Relaxed structures: Sr2Fe3O3Se2

In Sr2Fe3O3Se2, one Se atom in 8 was replaced by As or Sb. All runs used one cell of 40 atoms, in which the atoms and the lattice relaxed.

Sr2Fe3O3Se2 (Pbam), spin-polarized, relaxed in r2SCAN:
{"group": "Pbam", "cell": {"a": 7.633, "b": 10.319, "c": 4.011}, "sites": [["Fe", "2b", 0, 0, 0.5], ["Fe", "4g", 0.249, 0.0757, 0], ["O", "2c", 0, 0.5, 0], ["O", "4h", 0.2418, 0.0862, 0.5], ["Se", "4g", 0.0972, 0.8401, 0], ["Sr", "4h", 0.0837, 0.3471, 0.5]]}

Sr2Fe3O3Se2 (Pbam), spin-polarized, relaxed in PBEsol:
{"group": "Pbam", "cell": {"a": 7.299, "b": 10.448, "c": 3.964}, "sites": [["Fe", "2b", 0, 0, 0.5], ["Fe", "4g", 0.2431, 0.067, 0], ["O", "2c", 0, 0.5, 0], ["O", "4h", 0.2493, 0.5781, 0.5], ["Se", "4g", 0.0868, 0.8396, 0], ["Sr", "4h", 0.0842, 0.3487, 0.5]]}

As substituting for Se in Sr2Fe3O3Se2 (Pbam), 1 in 8, spin-polarized, relaxed in r2SCAN:
40
Lattice="0 0 8.1396 7.5413 0.0093 4.0698 0.0112 10.3012 0" pbc="T T T"
Fe 0.039 10.245 0.12
O 3.687 0.022 2.035
Fe 1.839 0.671 2.035
Se 3.007 3.504 2.035
Fe 1.799 6.107 2.035
As 0.711 8.625 2.035
Fe 0.039 10.245 3.949
Sr 4.411 1.584 4.034
O 5.588 4.255 4.014
Sr 6.878 6.747 4.034
O 5.699 9.47 4.005
O 1.831 0.895 4.121
Sr 0.665 3.58 4.095
Fe 3.802 5.144 4.071
O 1.959 5.983 4.067
Sr 3.154 8.737 4.079
Fe 1.945 0.824 6.105
Se 6.808 1.711 6.105
Se 3.083 3.491 6.105
Fe 5.707 4.378 6.105
O 0.013 5.149 6.105
O 7.469 5.156 6.105
Fe 1.874 6.021 6.105
Se 4.501 6.806 6.105
Se 0.772 8.632 6.105
Fe 5.739 9.551 6.105
O 3.875 10.297 6.105
O 1.831 0.895 8.088
Sr 0.665 3.58 8.114
Fe 3.802 5.144 8.138
O 1.959 5.983 8.143
Sr 3.154 8.737 8.13
Sr 4.411 1.584 8.175
O 5.588 4.255 8.195
Sr 6.878 6.747 8.175
O 5.699 9.47 8.204
Se 6.821 1.655 10.175
Fe 5.687 4.294 10.175
Se 4.487 6.818 10.175
Fe 5.638 9.51 10.175

As substituting for Se in Sr2Fe3O3Se2 (Pbam), 1 in 8, spin-polarized, relaxed in PBEsol:
40
Lattice="0 0 7.9353 7.3 0.0379 3.9677 0.05 10.252 0" pbc="T T T"
Fe 0.084 10.189 0.07
O 3.643 0.021 1.984
Fe 1.767 0.629 1.984
Se 3.029 3.529 1.984
Fe 1.814 6.012 1.984
As 0.698 8.608 1.984
Fe 0.084 10.189 3.898
O 1.825 0.842 3.963
Sr 4.295 1.574 3.964
Sr 0.659 3.566 3.96
O 5.495 4.319 3.974
Fe 3.667 5.155 3.962
O 1.839 5.99 3.959
Sr 6.675 6.748 3.965
Sr 3.071 8.71 3.98
O 5.534 9.445 3.958
Fe 1.796 0.731 5.952
Se 6.683 1.667 5.952
Se 3.026 3.497 5.952
Fe 5.46 4.441 5.952
O 7.301 5.186 5.952
Fe 1.857 5.892 5.952
Se 4.307 6.781 5.952
Se 0.704 8.594 5.952
Fe 5.614 9.522 5.952
O 3.73 10.268 5.952
O 1.825 0.842 7.94
Sr 4.295 1.574 7.939
Sr 0.659 3.566 7.943
O 5.495 4.319 7.929
Fe 3.667 5.155 7.941
O 1.839 5.99 7.944
Sr 6.675 6.748 7.938
Sr 3.071 8.71 7.923
O 5.534 9.445 7.945
Se 6.668 1.662 9.919
Fe 5.466 4.426 9.919
O 7.317 5.16 9.919
Se 4.313 6.803 9.919
Fe 5.565 9.541 9.919

Sb substituting for Se in Sr2Fe3O3Se2 (Pbam), 1 in 8, spin-polarized, relaxed in r2SCAN:
40
Lattice="0 0 8.1034 7.5779 0.0551 4.0517 0.0747 10.4727 0" pbc="T T T"
Fe 0.058 0.002 0.083
O 3.747 0.088 2.026
Fe 1.918 0.752 2.026
Se 3.035 3.556 2.026
Fe 1.847 6.096 2.026
Sb 0.792 8.718 2.026
Fe 0.058 0.002 3.968
Sr 4.452 1.654 4.039
O 5.617 4.342 3.996
O 1.952 5.992 4.045
Sr 6.916 6.824 3.978
O 5.79 9.749 4
O 1.869 0.952 4.106
Sr 0.682 3.631 4.08
Fe 3.824 5.228 4.058
Sr 3.311 8.977 4.123
O 3.878 0.04 6.078
Fe 1.94 0.891 6.078
Se 6.879 1.788 6.078
Se 3.11 3.558 6.078
Fe 5.74 4.478 6.078
O 7.501 5.239 6.078
Fe 1.912 6.068 6.078
Se 4.505 6.885 6.078
Se 0.807 8.78 6.078
Fe 5.9 9.859 6.078
O 1.869 0.952 8.049
Sr 3.311 8.977 8.032
Sr 4.452 1.654 8.116
Sr 0.682 3.631 8.075
Fe 3.824 5.228 8.097
O 1.952 5.992 8.11
O 5.617 4.342 8.159
Sr 6.916 6.824 8.177
O 5.79 9.749 8.155
Se 6.876 1.74 10.129
Fe 5.712 4.376 10.129
O 7.588 5.266 10.129
Se 4.496 6.941 10.129
Fe 5.778 9.787 10.129

Sb substituting for Se in Sr2Fe3O3Se2 (Pbam), 1 in 8, spin-polarized, relaxed in PBEsol:
40
Lattice="0 0 7.9283 7.318 0.0794 3.9641 0.1054 10.5354 0" pbc="T T T"
Fe 1.815 0.681 1.982
Se 3.043 3.629 1.982
Fe 1.816 6.078 1.982
Sb 0.8 8.76 1.982
Sr 6.693 6.878 3.915
O 1.859 0.864 3.958
Sr 4.314 1.68 3.961
Sr 0.653 3.662 3.956
O 5.505 4.472 3.964
Fe 3.666 5.294 3.957
O 1.811 6.028 3.971
Sr 3.253 9.054 4.011
O 5.627 9.86 3.956
Fe 0.167 10.518 3.952
O 3.709 0.084 5.946
Fe 1.797 0.74 5.946
Se 6.735 1.764 5.946
Se 3.05 3.601 5.946
Fe 5.463 4.602 5.946
O 7.301 5.326 5.946
Fe 1.875 5.962 5.946
Se 4.291 6.94 5.946
Se 0.754 8.841 5.946
Fe 5.722 9.97 5.946
O 1.859 0.864 7.935
Sr 4.314 1.68 7.931
Sr 0.653 3.662 7.936
O 5.505 4.472 7.928
Fe 3.666 5.294 7.936
O 1.811 6.028 7.921
Sr 3.253 9.054 7.882
O 5.627 9.86 7.937
Fe 0.167 10.518 7.94
Sr 6.693 6.878 7.978
O 3.718 0.093 9.91
Se 6.728 1.776 9.91
Fe 5.454 4.581 9.91
O 7.32 5.31 9.91
Se 4.275 6.961 9.91
Fe 5.709 9.982 9.91
